Relaxed structures: Ni4Cu5

In Ni4Cu5, one Ni atom in 12 was replaced by Mn or Fe. All runs used one cell of 27 atoms, in which the atoms and the lattice relaxed.

Mn substituting for Ni in Ni4Cu5 (I4/mmm), 1 in 12, spin-polarized, relaxed in r2SCAN:
{"group": "Imm2", "cell": {"a": 7.509, "b": 10.634, "c": 7.506}, "sites": [["Cu", "2a", 0, 0, 0.9982], ["Cu", "4c", 0.1642, 0.5, 0.8317], ["Cu", "4c", 0.1677, 0.5, 0.167], ["Cu", "4d", 0, 0.3331, 0.9999], ["Cu", "8e", 0.1675, 0.1666, 0.8323], ["Cu", "8e", 0.169, 0.1679, 0.1661], ["Mn", "2a", 0, 0, 0.3424], ["Ni", "2a", 0, 0, 0.6666], ["Ni", "4c", 0.16, 0.5, 0.5], ["Ni", "4d", 0, 0.3323, 0.3396], ["Ni", "4d", 0, 0.3327, 0.6605], ["Ni", "8e", 0.1629, 0.1674, 0.5005]]}

Mn substituting for Ni in Ni4Cu5 (I4/mmm), 1 in 12, spin-polarized, relaxed in PBEsol:
{"group": "Imm2", "cell": {"a": 7.466, "b": 10.584, "c": 7.463}, "sites": [["Cu", "2a", 0, 0, 0], ["Cu", "4c", 0.165, 0.5, 0.8312], ["Cu", "4c", 0.1678, 0.5, 0.167], ["Cu", "4d", 0, 0.3331, 0.9998], ["Cu", "8e", 0.1677, 0.1667, 0.8322], ["Cu", "8e", 0.1686, 0.1672, 0.1667], ["Mn", "2a", 0, 0, 0.3457], ["Ni", "2a", 0, 0, 0.6659], ["Ni", "4c", 0.1618, 0.5, 0.4995], ["Ni", "4d", 0, 0.3327, 0.3378], ["Ni", "4d", 0, 0.333, 0.6618], ["Ni", "8e", 0.1629, 0.1669, 0.4997]]}

Fe substituting for Ni in Ni4Cu5 (I4/mmm), 1 in 12, spin-polarized, relaxed in r2SCAN:
{"group": "Imm2", "cell": {"a": 7.5, "b": 10.617, "c": 7.492}, "sites": [["Cu", "2a", 0, 0, 0.0018], ["Cu", "4c", 0.165, 0.5, 0.8308], ["Cu", "4c", 0.1674, 0.5, 0.1666], ["Cu", "4d", 0, 0.333, 0.9996], ["Cu", "8e", 0.1676, 0.1666, 0.8324], ["Cu", "8e", 0.1684, 0.167, 0.1666], ["Fe", "2a", 0, 0, 0.3505], ["Ni", "2a", 0, 0, 0.666], ["Ni", "4c", 0.1602, 0.5, 0.4991], ["Ni", "4d", 0, 0.3327, 0.6605], ["Ni", "4d", 0, 0.3329, 0.3387], ["Ni", "8e", 0.1616, 0.1662, 0.4988]]}

Fe substituting for Ni in Ni4Cu5 (I4/mmm), 1 in 12, spin-polarized, relaxed in PBEsol:
{"group": "Imm2", "cell": {"a": 7.464, "b": 10.563, "c": 7.46}, "sites": [["Cu", "2a", 0, 0, 0.0019], ["Cu", "4c", 0.1657, 0.5, 0.8307], ["Cu", "4c", 0.1675, 0.5, 0.167], ["Cu", "4d", 0, 0.3332, 0.9996], ["Cu", "8e", 0.1677, 0.1667, 0.8324], ["Cu", "8e", 0.1682, 0.1667, 0.167], ["Fe", "2a", 0, 0, 0.3495], ["Ni", "2a", 0, 0, 0.6658], ["Ni", "4c", 0.1619, 0.5, 0.4992], ["Ni", "4d", 0, 0.3328, 0.6614], ["Ni", "4d", 0, 0.333, 0.3373], ["Ni", "8e", 0.162, 0.166, 0.4988]]}
